Rh4GaAl3 (P4/mmm)

The starting structure is a calculated one from the Alexandria database (agm005947024).

How was it computed?
The geometry is from r2SCAN (our DFT code, 500 eV cutoff) under symmetry constraints. Single-point runs followed with the hybrid HSE06 (our DFT code). Values from PBEsol (our DFT code) and the machine-learned potential MACE-MPA-0 follow a separate relaxation.

Computing times, on virtual CPUs of a shared AMD EPYC server
Method | k-points | One run
r2SCAN (our DFT code) | 9×9×6 | 45 s on 1 CPU
r2SCAN (VASP) | 9×9×6 | not given
PBEsol (our DFT code) | 9×9×6 | 29 s on 1 CPU
MS1 (VASP) | 9×9×6 | not given
SCAN (VASP) | 9×9×6 | not given
HSE06 (our DFT code) | 7×7×5 | 34 s on 4 CPUs
MACE-MPA-0 | n/a | under 1 s on 1 CPU
One run is the wall time to compute the 8-atom cell from scratch, at fixed geometry with those k-points, plus any analysis of its bands, orbitals and charges, which differs between methods.

HSE06 tends to make a metal's bands too wide and its moments too large, so a GGA is often nearer to measurement. The density of states is a broadened average over interpolated bands, and can be 20% or more from the value at the Fermi level itself.

What does the calculation predict?
Formation energy (eV/atom): r2SCAN gives −1.058, PBEsol gives −0.996, MACE-MPA-0 gives −1.006
Volume per atom (Å³): r2SCAN gives 13.27, PBEsol gives 13.19, MACE-MPA-0 gives 13.60
Bulk modulus (GPa): PBEsol gives 214, MACE-MPA-0 gives 201
Density of states at E_F (states/eV per atom): r2SCAN gives 0.29, HSE06 gives 0.20, PBEsol gives 0.32
Shear modulus (GPa): PBEsol gives 101, MACE-MPA-0 gives 94
Debye temperature from elasticity (K): PBEsol gives 475, MACE-MPA-0 gives 461

It has no band gap in r2SCAN, and the states at the Fermi level are mainly Rh d. It has none in HSE06 either.

What is known of its stability?
At 0 K, PBEsol finds no imaginary vibration at the zone centre.

Where are the atoms?
data_Rh4GaAl3
_symmetry_space_group_name_H-M 'P4/mmm'
_symmetry_Int_Tables_number 123
_cell_length_a 4.218
_cell_length_b 4.218
_cell_length_c 5.968
_cell_angle_alpha 90
_cell_angle_beta 90
_cell_angle_gamma 90
loop_
_atom_site_label
_atom_site_fract_x
_atom_site_fract_y
_atom_site_fract_z
Al1 0 0 0.5
Al2 0.5 0.5 0
Al3 0.5 0.5 0.5
Ga1 0 0 0
Rh1 0 0.5 0.2507